Tetragonal V2O2Se from first principles

V2O2Se was built from V2O2Te (I41md; itself made from Ga2S2Te by substitution) by replacing Te by Se.

How was it computed?
The geometry is from PBEsol (VASP, 520 eV cutoff) under symmetry constraints. Single-point runs followed with r2SCAN (VASP).

Computing times, on virtual CPUs of a shared Intel Xeon server
Method | k-points | One run
PBEsol (VASP) | 7×7×7 | 3.6 min on 2 CPUs
r2SCAN (VASP) | 7×7×7 | 6.2 min on 4 CPUs
One run is the wall time to compute the 10-atom cell from scratch, at fixed geometry with those k-points, plus any analysis of its bands, orbitals and charges, which differs between methods.

A machine-learned potential finds that this structure, once disturbed, distorts and gains at least 130 meV per atom. The density of states is a broadened average over interpolated bands, and can be 20% or more from the value at the Fermi level itself. Bulk V2O2Se was computed with parallel spins. At its relaxed geometry under PBEsol, the lower of two antiparallel starts ends within 15 meV per magnetic atom, so the true order is left open.

Where are the atoms?
The crystal is tetragonal, I41md (No. 109), with a = 5.650 Å, c = 8.976 Å. Its sites are O 8b (0.223, 0, 0.635); V 8b (0.260, 0, 0.428); Se 4a (0, 0, 0.216).

What does the calculation predict?
Property | Method and value
Formation energy (eV/atom) | PBEsol gives −1.523
Spin moment per atom (μB) | PBEsol gives 0.48, r2SCAN gives 0.62
Volume per atom (Å³) | PBEsol gives 14.33
Density of states at E_F (states/eV per atom) | PBEsol gives 0.83, r2SCAN gives 0.60

It has no band gap in PBEsol, and the states at the Fermi level are mainly V d. The machine-learned potential PET-OMat-S has no result, as it relaxes the parent to another structure.